Relaxed structures: BaSi2

In BaSi2, one Ba atom in 8 was replaced by Ti or Er. All runs used one cell of 24 atoms, in which the atoms and the lattice relaxed.

Ti substituting for Ba in BaSi2 (P4332), 1 in 8, spin-polarized, relaxed in PBEsol:
24
Lattice="6.6276 0.0771 6.5962 0.0659 6.6067 6.6079 -6.6275 -6.5951 -0.0772" pbc="T T T"
Ti -5.797 -5.478 0.462
Si -4.275 -4.248 2.306
Ba -0.827 -2.42 2.439
Si -0.439 0.504 3.809
Ba -4.109 -0.813 4.057
Ba 2.487 -0.783 4.076
Si 1.117 2.204 4.435
Si -1.174 -1.089 5.506
Ba -2.507 -4.094 5.675
Ba -2.395 2.511 5.762
Si 0.551 -2.788 6.08
Si 0.608 3.828 6.06
Si 3.853 -0.501 7.109
Si -2.955 -0.391 7.122
Ba 0.863 0.857 7.407
Si 2.215 -2.125 7.663
Si 2.164 4.453 7.76
Si 4.681 1.141 8.654
Si -2.127 1.154 8.764
Ba -0.793 -2.39 8.999
Si 2.899 2.757 9.353
Si -0.49 0.601 10.389
Si 1.175 2.183 11.053
Si 6.001 5.958 12.513

Er substituting for Ba in BaSi2 (P4332), 1 in 8, spin-polarized, relaxed in PBEsol:
{"group": "R32", "cell": {"a": 9.332, "c": 22.983}, "sites": [["Ba", "3b", 0, 0, 0.5], ["Ba", "18f", 0.0032, 0.2503, 0.2494], ["Er", "3a", 0, 0, 0], ["Si", "6c", 0, 0, 0.138], ["Si", "6c", 0, 0, 0.3525], ["Si", "18f", 0.0459, 0.5991, 0.2998], ["Si", "18f", 0.0529, 0.6083, 0.7986]]}
